Computed properties of Cs2HgS2O6 (R-3m)

Cs2HgS2O6 was derived from Cs2CdSe2O6 (R-3m) by replacing Se by S, then replacing Cd by Hg.

How was it computed?
Quantum ESPRESSO relaxed the cell in PBEsol, with GBRV 1.5 ultrasoft PBEsol pseudopotentials, cutoffs of 45 Ry for the orbitals and 360 Ry for the density, and Gaussian smearing of 0.02 eV. That geometry also served for the hybrid HSE06@PBE (GPAW). A copy was also relaxed with the machine-learned potential MACE-MPA-0+D3(BJ).

Computing times, on virtual CPUs of a shared server
Method | k-points | One run
PBEsol (Quantum ESPRESSO) | 5×5×5 | 3.6 min on 2 CPUs
SCAN (VASP) | 5×5×5 | not given
HSE06@PBE (GPAW) | 3×3×3 | not given
MACE-MPA-0+D3(BJ) | n/a | under 1 s on 1 CPU
One run is the wall time to compute the 11-atom cell from scratch, at fixed geometry with those k-points, plus any analysis of its bands, orbitals and charges, which differs between methods.

A machine-learned potential finds that this structure, once disturbed, distorts and gains at least 10 meV per atom. Spin-orbit coupling is left out of the properties listed below, though the crystal holds Hg. The formation energy's elemental references include the S8 molecule.

Where are the atoms?
The crystal is trigonal (R-3m). Its primitive cell in extended XYZ format, in Å:
11
Lattice="-5.6993 0 0 -2.8497 4.9357 0 2.8497 -1.6452 -6.9412" pbc="T T T"
O -1.625 0.938 -1.516
O -2.85 3.059 -1.516
O -4.074 0.938 -1.516
O -4.074 2.352 -5.425
O -1.625 2.352 -5.425
O -2.85 0.231 -5.425
S -2.85 1.645 -0.874
S -2.85 1.645 -6.067
Hg 0 0 0
Cs 0 0 -4.28
Cs -5.699 3.291 -2.661

What does the calculation predict?
Method | Band gap (eV) | Formation energy (eV/atom) | Volume per atom (Å³) | Bulk modulus (GPa)
PBEsol | 1.53 | −1.422 | 17.75 | n/a
HSE06@PBE | 3.21 | n/a | n/a | n/a
MACE-MPA-0+D3(BJ) | n/a | −1.589 | 18.69 | 37

In PBEsol the gap is indirect; the valence edge is mainly O p. RevPBE in the program VASP disagrees on the volume per atom, giving 21.44 Å³.

What is known of its stability?
At 0 K, PBEsol finds no imaginary vibration at the zone centre.